Computed properties of Ba3In2Bi2Sb2 (Cm)

This crystal was modelled from Ba3In2Bi4 (C2/m) by replacing 50% of the Bi by Sb in an ordered pattern.

We optimised the atoms and lattice with plane-wave r2SCAN in VASP, keeping the symmetry. We then ran the hybrid HSE06 (VASP) on the result. For comparison we relaxed it with PBEsol (VASP) and the machine-learned potential MACE-MPA-0.

Computing times, on virtual CPUs of a shared AMD EPYC server
Method | k-points | One run
r2SCAN (VASP) | 7×5×7 | not given
r2SCAN (GPAW) | 7×5×7 | 40 min on 8 CPUs
PBEsol (VASP) | 7×5×7 | not given
TM (VASP) | 7×5×7 | not given
HSE06 (VASP) | 6×6×6 | not given
MACE-MPA-0 | n/a | under 1 s on 1 CPU
One run is the wall time to compute the 9-atom cell from scratch, at fixed geometry with those k-points, plus any analysis of its bands, orbitals and charges, which differs between methods. HSE06 (VASP) takes its exact exchange from every second k-point along each axis.

HSE06 tends to make a metal's bands too wide and its moments too large, so a GGA is often nearer to measurement. The density of states is a broadened average over interpolated bands, and can be 20% or more from the value at the Fermi level itself.

The crystal is monoclinic (Cm). Its primitive cell in POSCAR format:
Ba3In2Bi2Sb2
1.0
0 4.843 0
8.3638 0 0.0303
-2.844 -2.4215 -8.4878
In Ba Bi Sb
2 3 2 2
Direct
0.3333 0.0125 0.6667
0.668 0.9838 0.336
0.9994 0.0031 0.9989
0.1318 0.5605 0.2636
0.8692 0.4399 0.7385
0.215 0.2113 0.4301
0.5181 0.7017 0.0361
0.786 0.795 0.5721
0.4791 0.2923 0.9581

Formation energy (eV/atom): r2SCAN gives −0.872, PBEsol gives −0.708, MACE-MPA-0 gives −0.692
Volume per atom (Å³): r2SCAN gives 38.15, PBEsol gives 36.23, MACE-MPA-0 gives 38.15
Bulk modulus (GPa): MACE-MPA-0 gives 24
Density of states within 0.4 eV of E_F (states/eV per atom): r2SCAN gives 0.19, HSE06 gives 0.13, PBEsol gives 0.29

It has no band gap in r2SCAN. It has none in HSE06 either.

At 0 K, MACE-MPA-0 finds no imaginary vibration in a supercell of 36 atoms.